Relaxed structures: In2Ga2SSe3

A uniaxial stress strained In2Ga2SSe3 along [1-100]. Positive strain is tensile. Indices refer to the conventional cell of the ordered crystal (P3m1). The atoms and the rest of the lattice relaxed, so that the only stress is the imposed one.

In2Ga2SSe3 (P3m1), +0.5% uniaxial strain along [1-100], relaxed in PBE+D3(BJ):
{"group": "Cm", "cell": {"a": 6.705, "b": 3.847, "c": 16.149, "beta": 90.0}, "sites": [["Ga", "2a", 0.0008, 0, 0.9101], ["Ga", "2a", 0.3327, 0, 0.5927], ["In", "2a", 0.0011, 0, 0.0724], ["In", "2a", 0.3334, 0, 0.4301], ["S", "2a", 0.1657, 0.5, 0.6527], ["Se", "2a", 0.1658, 0.5, 0.3447], ["Se", "2a", 0.3335, 0, 0.1579], ["Se", "2a", 0.3336, 0, 0.8396]]}

In2Ga2SSe3 (P3m1), +1% uniaxial strain along [1-100], relaxed in PBE+D3(BJ):
{"group": "Cm", "cell": {"a": 6.738, "b": 3.842, "c": 16.126, "beta": 90.01}, "sites": [["Ga", "2a", 0.0015, 0, 0.91], ["Ga", "2a", 0.3321, 0, 0.5928], ["In", "2a", 0.0022, 0, 0.0725], ["In", "2a", 0.3335, 0, 0.43], ["S", "2a", 0.1649, 0.5, 0.6527], ["Se", "2a", 0.1649, 0.5, 0.3447], ["Se", "2a", 0.3338, 0, 0.1579], ["Se", "2a", 0.3338, 0, 0.8395]]}

In2Ga2SSe3 (P3m1), +1.5% uniaxial strain along [1-100], relaxed in PBE+D3(BJ):
{"group": "Cm", "cell": {"a": 6.771, "b": 3.838, "c": 16.103, "beta": 90.01}, "sites": [["Ga", "2a", 0.0023, 0, 0.9098], ["Ga", "2a", 0.3314, 0, 0.593], ["In", "2a", 0.0032, 0, 0.0726], ["In", "2a", 0.3336, 0, 0.4299], ["S", "2a", 0.164, 0.5, 0.6527], ["Se", "2a", 0.1641, 0.5, 0.3448], ["Se", "2a", 0.334, 0, 0.1579], ["Se", "2a", 0.3341, 0, 0.8395]]}

In2Ga2SSe3 (P3m1), +1.5% uniaxial strain along [1-100], other dimensions held, relaxed in PBE+D3(BJ):
{"group": "Cm", "cell": {"a": 6.771, "b": 3.852, "c": 16.171, "beta": 90.0}, "sites": [["Ga", "2a", 0.0018, 0, 0.0898], ["Ga", "2a", 0.3318, 0, 0.4074], ["In", "2a", 0.0025, 0, 0.9275], ["In", "2a", 0.3336, 0, 0.57], ["S", "2a", 0.1646, 0.5, 0.3481], ["Se", "2a", 0.1647, 0.5, 0.6546], ["Se", "2a", 0.3337, 0, 0.8428], ["Se", "2a", 0.334, 0, 0.1598]]}
